Relaxed structures: HoN

In HoN, a fraction x of the Ho atoms was replaced by Y. Every composition used one cell of 8 atoms with 4 of these sites, and the atoms and the lattice relaxed.

HoN (Fm-3m), spin-polarized, not the ground state, relaxed in PBEsol:
{"group": "Fm-3m", "cell": {"a": 4.808}, "sites": [["Ho", "4a", 0, 0, 0], ["N", "4b", 0, 0, 0.5]]}

YHoN2 (P4/mmm), spin-polarized, relaxed in PBEsol:
{"group": "P4/mmm", "cell": {"a": 3.417, "c": 4.828}, "sites": [["Ho", "1d", 0.5, 0.5, 0.5], ["N", "1b", 0, 0, 0.5], ["N", "1c", 0.5, 0.5, 0], ["Y", "1a", 0, 0, 0]]}
